Relaxed structures: CsNbWO6

Biaxial strain was applied to CsNbWO6 in the (100) plane. Positive strain is tensile. Indices refer to the conventional cell of the ordered crystal (Imma). On the cubic axes of the simpler crystal in which Nb and W aren't told apart, (100) is of the type {110}. The atoms and the rest of the lattice relaxed, so that the only stress is the imposed one.

CsNbWO6 (Imma), +1.5% biaxial strain in the (100) plane, relaxed in PBEsol (VASP) (doubtful):
{"group": "Imma", "cell": {"a": 7.271, "b": 7.487, "c": 10.573}, "sites": [["Cs", "4e", 0, 0.25, 0.8692], ["Nb", "4b", 0, 0, 0.5], ["O", "4e", 0, 0.25, 0.1922], ["O", "4e", 0, 0.25, 0.5588], ["O", "16j", 0.1874, 0.0706, 0.372], ["W", "4c", 0.25, 0.25, 0.25]]}

CsNbWO6 (Imma), +3% biaxial strain in the (100) plane, relaxed in PBEsol (VASP):
{"group": "Imma", "cell": {"a": 7.228, "b": 7.597, "c": 10.729}, "sites": [["Cs", "4e", 0, 0.25, 0.8687], ["Nb", "4b", 0, 0, 0.5], ["O", "4e", 0, 0.25, 0.1926], ["O", "4e", 0, 0.25, 0.5559], ["O", "16j", 0.1864, 0.0729, 0.3716], ["W", "4c", 0.25, 0.25, 0.25]]}

CsNbWO6 (Imma), +4.5% biaxial strain in the (100) plane, relaxed in PBEsol (VASP):
{"group": "Imma", "cell": {"a": 7.189, "b": 7.708, "c": 10.885}, "sites": [["Cs", "4e", 0, 0.25, 0.8707], ["Nb", "4b", 0, 0, 0.5], ["O", "4e", 0, 0.25, 0.193], ["O", "4e", 0, 0.25, 0.5533], ["O", "16j", 0.1856, 0.0752, 0.3713], ["W", "4c", 0.25, 0.25, 0.25]]}

CsNbWO6 (Imma), +4.5% biaxial strain in the (100) plane, other dimensions held, relaxed in PBEsol (VASP):
{"group": "Imma", "cell": {"a": 7.318, "b": 7.708, "c": 10.885}, "sites": [["Cs", "4e", 0, 0.25, 0.8691], ["Nb", "4b", 0, 0, 0.5], ["O", "4e", 0, 0.25, 0.1955], ["O", "4e", 0, 0.25, 0.5531], ["O", "16j", 0.1842, 0.0755, 0.3713], ["W", "4c", 0.25, 0.25, 0.25]]}
